Relaxed structures: CaCu2SiS4

In CaCu2SiS4, every S atom was replaced by O, Se or Te. Each began in the structure of CaCu2SiS4, and the atoms and the lattice relaxed within its symmetry.

CaCu2SiS4 (I-42m), relaxed in PBEsol+U+D4 (our DFT code):
{"group": "I-42m", "cell": {"a": 5.864, "c": 8.786}, "sites": [["Ca", "2a", 0, 0, 0], ["Cu", "4d", 0, 0.5, 0.25], ["S", "8i", 0.2079, 0.2079, 0.6398], ["Si", "2b", 0, 0, 0.5]]}

CaCu2SiS4 (I-42m), relaxed in r2SCAN+D3(BJ)-ATM (our DFT code):
{"group": "I-42m", "cell": {"a": 5.884, "c": 8.897}, "sites": [["Ca", "2a", 0, 0, 0], ["Cu", "4d", 0, 0.5, 0.25], ["S", "8i", 0.2064, 0.2064, 0.6398], ["Si", "2b", 0, 0, 0.5]]}

CaCu2SiS4 (I-42m), relaxed in r2SCANh (VASP):
{"group": "I-42m", "cell": {"a": 5.911, "c": 8.956}, "sites": [["Ca", "2a", 0, 0, 0], ["Cu", "4d", 0, 0.5, 0.25], ["S", "8i", 0.2052, 0.2052, 0.6388], ["Si", "2b", 0, 0, 0.5]]}

CaCu2SiO4 (I-42m), relaxed in PBEsol (VASP):
{"group": "I-42m", "cell": {"a": 4.991, "c": 7.449}, "sites": [["Ca", "2a", 0, 0, 0], ["Cu", "4d", 0, 0.5, 0.25], ["O", "8i", 0.194, 0.194, 0.624], ["Si", "2b", 0, 0, 0.5]]}

CaCu2SiO4 (I-42m), relaxed in PBEsol+U+D4 (our DFT code) (doubtful: it relaxed to a cell whose proportions differ from the given one's by over 8%):
{"group": "I-42m", "cell": {"a": 4.922, "c": 7.712}, "sites": [["Ca", "2a", 0, 0, 0], ["Cu", "4d", 0, 0.5, 0.25], ["O", "8i", 0.1971, 0.1971, 0.6174], ["Si", "2b", 0, 0, 0.5]]}

CaCu2SiSe4 (I-42m), relaxed in PBEsol+U+D4 (our DFT code):
{"group": "I-42m", "cell": {"a": 6.181, "c": 9.222}, "sites": [["Ca", "2a", 0, 0, 0], ["Cu", "4d", 0, 0.5, 0.25], ["Se", "8i", 0.211, 0.211, 0.6423], ["Si", "2b", 0, 0, 0.5]]}

CaCu2SiSe4 (I-42m), relaxed in r2SCAN+D3(BJ)-ATM (our DFT code):
{"group": "I-42m", "cell": {"a": 6.164, "c": 9.549}, "sites": [["Ca", "2a", 0, 0, 0], ["Cu", "4d", 0, 0.5, 0.25], ["Se", "8i", 0.2103, 0.2103, 0.6405], ["Si", "2b", 0, 0, 0.5]]}

CaCu2SiSe4 (I-42m), relaxed in r2SCANh (VASP):
{"group": "I-42m", "cell": {"a": 6.187, "c": 9.635}, "sites": [["Ca", "2a", 0, 0, 0], ["Cu", "4d", 0, 0.5, 0.25], ["Se", "8i", 0.2091, 0.2091, 0.6394], ["Si", "2b", 0, 0, 0.5]]}

CaCu2SiTe4 (I-42m), unstable to distortion according to a learned potential, relaxed in PBEsol+U+D4 (our DFT code):
{"group": "I-42m", "cell": {"a": 6.513, "c": 10.59}, "sites": [["Ca", "2a", 0, 0, 0], ["Cu", "4d", 0, 0.5, 0.25], ["Si", "2b", 0, 0, 0.5], ["Te", "8i", 0.216, 0.216, 0.6429]]}

CaCu2SiTe4 (I-42m), unstable to distortion according to a learned potential, relaxed in r2SCAN+D3(BJ)-ATM (our DFT code):
{"group": "I-42m", "cell": {"a": 6.52, "c": 10.934}, "sites": [["Ca", "2a", 0, 0, 0], ["Cu", "4d", 0, 0.5, 0.25], ["Si", "2b", 0, 0, 0.5], ["Te", "8i", 0.2156, 0.2156, 0.6416]]}

CaCu2SiTe4 (I-42m), unstable to distortion according to a learned potential, relaxed in r2SCANh (VASP):
{"group": "I-42m", "cell": {"a": 6.554, "c": 10.968}, "sites": [["Ca", "2a", 0, 0, 0], ["Cu", "4d", 0, 0.5, 0.25], ["Si", "2b", 0, 0, 0.5], ["Te", "8i", 0.2142, 0.2142, 0.6409]]}

CaCu2SiSe4 (I-42m), held on the lattice of CaCu2SiS4, relaxed in PBEsol+U+D4 (our DFT code):
{"group": "I-42m", "cell": {"a": 5.863, "c": 8.788}, "sites": [["Ca", "2a", 0, 0, 0], ["Cu", "4d", 0, 0.5, 0.25], ["Se", "8i", 0.2154, 0.2154, 0.6428], ["Si", "2b", 0, 0, 0.5]]}

CaCu2SiSe4 (I-42m), held on the lattice of CaCu2SiS4, relaxed in r2SCAN+D3(BJ)-ATM (our DFT code):
{"group": "I-42m", "cell": {"a": 5.883, "c": 8.898}, "sites": [["Ca", "2a", 0, 0, 0], ["Cu", "4d", 0, 0.5, 0.25], ["Se", "8i", 0.214, 0.214, 0.6428], ["Si", "2b", 0, 0, 0.5]]}

CaCu2SiSe4 (I-42m), held on the lattice of CaCu2SiS4, relaxed in r2SCANh (VASP):
{"group": "I-42m", "cell": {"a": 5.909, "c": 8.965}, "sites": [["Ca", "2a", 0, 0, 0], ["Cu", "4d", 0, 0.5, 0.25], ["Se", "8i", 0.2129, 0.2129, 0.6424], ["Si", "2b", 0, 0, 0.5]]}
